Crystal record: Ta2Zr4C3 (Cm)

This crystal was derived from Ta2Nb4C3 (Cm; itself made from Nb2C by substitution) by replacing Nb by Zr.

We optimised the atoms and lattice with plane-wave r2SCAN in our DFT code, keeping the symmetry. We then ran the hybrid HSE06 (our DFT code) on the result. For comparison we relaxed it with PBEsol (our DFT code) and the machine-learned potential PET-OMat-S.

Computing times, on virtual CPUs of a shared Intel Xeon server
Method | k-points | One run
r2SCAN (our DFT code) | 11×11×5 | 2.7 min on 6 CPUs
r2SCAN (VASP) | 11×11×5 | not given
PBEsol (our DFT code) | 11×11×5 | 4.7 min on 2 CPUs
r2SCAN-L (VASP) | 11×11×5 | not given
HSE06 (our DFT code) | 10×10×5 | 14 min on 16 CPUs
PET-OMat-S | n/a | under 1 s on 1 CPU
One run is the wall time to compute the 9-atom cell from scratch, at fixed geometry with those k-points, plus any analysis of its bands, orbitals and charges, which differs between methods.

The formation energy's elemental references include diamond-cubic C. HSE06 tends to make a metal's bands too wide and its moments too large, so a GGA is often nearer to measurement. The density of states is a broadened average over interpolated bands, and can be 20% or more from the value at the Fermi level itself.

Property | Method and value
Formation energy (eV/atom) | r2SCAN gives −0.679, PBEsol gives −0.607, PET-OMat-S gives −0.603
Volume per atom (Å³) | r2SCAN gives 15.92, PBEsol gives 15.49, PET-OMat-S gives 16.01
Bulk modulus (GPa) | PET-OMat-S gives 149
Density of states within 0.4 eV of E_F (states/eV per atom) | r2SCAN gives 0.68, HSE06 gives 0.53, PBEsol gives 0.75

It has no band gap in r2SCAN, and the states at the Fermi level are mainly Zr d and Ta d. It has none in HSE06 either.

At 0 K, PET-OMat-S finds no imaginary vibration in a supercell of 72 atoms.

data_Ta2Zr4C3
_symmetry_space_group_name_H-M 'Cm'
_symmetry_Int_Tables_number 8
_cell_length_a 12.09
_cell_length_b 3.222
_cell_length_c 7.582
_cell_angle_alpha 90
_cell_angle_beta 103.98
_cell_angle_gamma 90
loop_
_atom_site_label
_atom_site_fract_x
_atom_site_fract_y
_atom_site_fract_z
C1 0.0039 0 0.9954
C2 0.6661 0 0.323
C3 0.3396 0 0.6698
Zr1 0.3035 0 0.3559
Zr2 0.034 0 0.3102
Zr3 0.6958 0 0.6423
Zr4 0.362 0 0.9783
Ta1 0.9656 0 0.7003
Ta2 0.6294 0 0.0246